Relaxed structures: CS14

Hydrostatic pressure was applied to CS14. The atoms and the lattice relaxed at each pressure.

CS14 (R-3m), relaxed in LDA (VASP):
{"group": "R-3m", "cell": {"a": 10.332, "c": 10.97}, "sites": [["C", "3b", 0, 0, 0.5], ["S", "6c", 0, 0, 0.3587], ["S", "18f", 0, 0.3173, 0], ["S", "18h", 0.0679, 0.534, 0.7719]]}

CS14 (R-3m), relaxed in r2SCAN+D4 (our DFT code):
{"group": "R-3m", "cell": {"a": 10.767, "c": 11.589}, "sites": [["C", "3b", 0, 0, 0.5], ["S", "6c", 0, 0, 0.3661], ["S", "18f", 0, 0.3072, 0], ["S", "18h", 0.0745, 0.5373, 0.7649]]}

CS14 (R-3m), at 1.5 GPa, relaxed in LDA (VASP):
{"group": "R-3m", "cell": {"a": 10.069, "c": 10.752}, "sites": [["C", "3b", 0, 0, 0.5], ["S", "6c", 0, 0, 0.3559], ["S", "18f", 0, 0.3213, 0], ["S", "18h", 0.0677, 0.5338, 0.7756]]}

CS14 (R-3m), at 1.5 GPa, relaxed in r2SCAN+D4 (our DFT code):
{"group": "R-3m", "cell": {"a": 10.41, "c": 11.198}, "sites": [["C", "3b", 0, 0, 0.5], ["S", "6c", 0, 0, 0.3615], ["S", "18f", 0, 0.3137, 0], ["S", "18h", 0.0719, 0.536, 0.7696]]}

CS14 (R-3m), at 3 GPa, relaxed in LDA (VASP):
{"group": "R-3m", "cell": {"a": 9.875, "c": 10.623}, "sites": [["C", "3b", 0, 0, 0.5], ["S", "6c", 0, 0, 0.3542], ["S", "18f", 0, 0.3238, 0], ["S", "18h", 0.0683, 0.5341, 0.7782]]}

CS14 (R-3m), at 3 GPa, relaxed in r2SCAN+D4 (our DFT code):
{"group": "R-3m", "cell": {"a": 10.184, "c": 10.991}, "sites": [["C", "3b", 0, 0, 0.5], ["S", "6c", 0, 0, 0.3589], ["S", "18f", 0, 0.3172, 0], ["S", "18h", 0.0714, 0.5357, 0.7725]]}

CS14 (R-3m), at 6 GPa, relaxed in LDA (VASP):
{"group": "R-3m", "cell": {"a": 9.58, "c": 10.465}, "sites": [["C", "3b", 0, 0, 0.5], ["S", "6c", 0, 0, 0.3521], ["S", "18f", 0, 0.327, 0], ["S", "18h", 0.0705, 0.5353, 0.7819]]}

CS14 (R-3m), at 6 GPa, relaxed in r2SCAN+D4 (our DFT code):
{"group": "R-3m", "cell": {"a": 9.864, "c": 10.744}, "sites": [["C", "3b", 0, 0, 0.5], ["S", "6c", 0, 0, 0.3559], ["S", "18f", 0, 0.3214, 0], ["S", "18h", 0.072, 0.536, 0.7765]]}
